Relaxed structures: InSc3N4

Shear strain was applied to InSc3N4 between [11-20] and [0001]. The strain is the decrease of the right angle between them, in hundredths of a radian. Only the atoms relaxed in the strained cells.

InSc3N4 (P-6m2), +0.75% shear strain between [11-20] and [0001], relaxed in PBE (VASP):
{"group": "C2", "cell": {"a": 3.744, "b": 6.485, "c": 9.217, "beta": 90.43}, "sites": [["In", "2b", 0, 0, 0.5], ["N", "2a", 0, 0.6667, 0], ["N", "2b", 0, 0.6667, 0.5], ["N", "4c", 0.0008, 0, 0.2389], ["Sc", "2a", 0, 0, 0], ["Sc", "4c", 0.0011, 0.6667, 0.2453]]}

InSc3N4 (P-6m2), +1.5% shear strain between [11-20] and [0001], relaxed in PBE (VASP):
{"group": "C2", "cell": {"a": 3.744, "b": 6.485, "c": 9.217, "beta": 90.86}, "sites": [["In", "2b", 0, 0, 0.5], ["N", "2a", 0, 0.6667, 0], ["N", "2b", 0, 0.6667, 0.5], ["N", "4c", 0.0015, 0, 0.2389], ["Sc", "2a", 0, 0, 0], ["Sc", "4c", 0.0021, 0.6667, 0.2453]]}

InSc3N4 (P-6m2), +2.25% shear strain between [11-20] and [0001], relaxed in PBE (VASP):
{"group": "C2", "cell": {"a": 3.744, "b": 6.485, "c": 9.218, "beta": 91.29}, "sites": [["In", "2b", 0, 0.9999, 0.5], ["N", "2a", 0, 0.6667, 0], ["N", "2b", 0, 0.6666, 0.5], ["N", "4c", 0.0022, 0, 0.2389], ["Sc", "2a", 0, 0, 0], ["Sc", "4c", 0.0031, 0.6667, 0.2452]]}
